Relaxed structures: Ga2TeSe

A uniaxial stress strained Ga2TeSe along [1-100]. Positive strain is tensile. Indices refer to the conventional cell of the ordered crystal (R3m). The atoms and the rest of the lattice relaxed, so that the only stress is the imposed one.

Ga2TeSe (R3m), relaxed in PBE+D3(BJ):
{"group": "R3m", "cell": {"a": 3.938, "c": 24.304}, "sites": [["Ga", "3a", 0, 0, 0.0481], ["Ga", "3a", 0, 0, 0.9476], ["Se", "3a", 0, 0, 0.5687], ["Te", "3a", 0, 0, 0.7696]]}

Ga2TeSe (R3m), +0.75% uniaxial strain along [1-100], relaxed in PBE+D3(BJ):
{"group": "Cm", "cell": {"a": 6.872, "b": 3.932, "c": 8.396, "beta": 105.68}, "sites": [["Ga", "2a", 0.0469, 0, 0.1446], ["Ga", "2a", 0.4479, 0.5, 0.8425], ["Se", "2a", 0.0703, 0.5, 0.7063], ["Te", "2a", 0.2689, 0.5, 0.3087]]}

Ga2TeSe (R3m), +1.5% uniaxial strain along [1-100], relaxed in PBE+D3(BJ):
{"group": "Cm", "cell": {"a": 6.924, "b": 3.927, "c": 8.376, "beta": 105.69}, "sites": [["Ga", "2a", 0.0458, 0, 0.145], ["Ga", "2a", 0.4482, 0.5, 0.842], ["Se", "2a", 0.0717, 0.5, 0.7063], ["Te", "2a", 0.2683, 0.5, 0.3087]]}

Ga2TeSe (R3m), +2.25% uniaxial strain along [1-100], relaxed in PBE+D3(BJ):
{"group": "Cm", "cell": {"a": 6.975, "b": 3.921, "c": 8.356, "beta": 105.72}, "sites": [["Ga", "2a", 0.0448, 0, 0.1454], ["Ga", "2a", 0.4485, 0.5, 0.8416], ["Se", "2a", 0.073, 0.5, 0.7063], ["Te", "2a", 0.2677, 0.5, 0.3088]]}

Ga2TeSe (R3m), +2.25% uniaxial strain along [1-100], other dimensions held, relaxed in PBE+D3(BJ):
{"group": "Cm", "cell": {"a": 6.975, "b": 3.938, "c": 8.428, "beta": 106.01}, "sites": [["Ga", "2a", 0.0459, 0, 0.1446], ["Ga", "2a", 0.4478, 0.5, 0.8424], ["Se", "2a", 0.0712, 0.5, 0.7083], ["Te", "2a", 0.2692, 0.5, 0.3067]]}
